ZrNb3C2N2 (P-3m1)

ZrNb3C2N2 was modelled from ZrNb3C2N2 (P3m1; itself made from NbN by substitution) by rearranging the Zr and Nb atoms into a pattern of space group P-3m1.

Method
Structure relaxed by r2SCAN in the program VASP. Relaxed separately: PBEsol (VASP) and the machine-learned potential SevenNet-l3i5.

Computing times, on virtual CPUs of a shared Intel Xeon server
Method | k-points | One run
r2SCAN (VASP) | 13×13×2 | not given
r2SCAN (GPAW) | 13×13×2 | 16 min on 8 CPUs
PBEsol (VASP) | 13×13×2 | not given
LAK (VASP) | 13×13×2 | not given
SevenNet-l3i5 | n/a | 1 s on 1 CPU
One run is the wall time to compute the 16-atom cell from scratch, at fixed geometry with those k-points, plus any analysis of its bands, orbitals and charges, which differs between methods.

The formation energy's elemental references include diamond-cubic C. The density of states is a broadened average over interpolated bands, and can be 20% or more from the value at the Fermi level itself.

Structure
The crystal is trigonal, P-3m1 (No. 164), with a = 3.085 Å, c = 21.897 Å. Its sites are C 1a (0, 0, 0), 1b (0, 0, 1/2), 2c (0, 0, 0.2463); N 2c (0, 0, 0.3773), 2c (0, 0, 0.1240); Zr 2d (2/3, 1/3, 0.3107); Nb 2d (1/3, 2/3, 0.1882), 2d (1/3, 2/3, 0.4392), 2d (2/3, 1/3, 0.0605).

Properties
Formation energy (eV/atom): r2SCAN gives −1.100, PBEsol gives −1.070, SevenNet-l3i5 gives −0.920
Volume per atom (Å³): r2SCAN gives 11.28, PBEsol gives 11.03, SevenNet-l3i5 gives 11.54
Bulk modulus (GPa): SevenNet-l3i5 gives 286
Density of states within 0.4 eV of E_F (states/eV per atom): r2SCAN gives 0.34, PBEsol gives 0.36

It has no band gap in r2SCAN, and the states at the Fermi level are mainly Nb d.

Stability
At 0 K, SevenNet-l3i5 finds no imaginary vibration in a supercell of 64 atoms.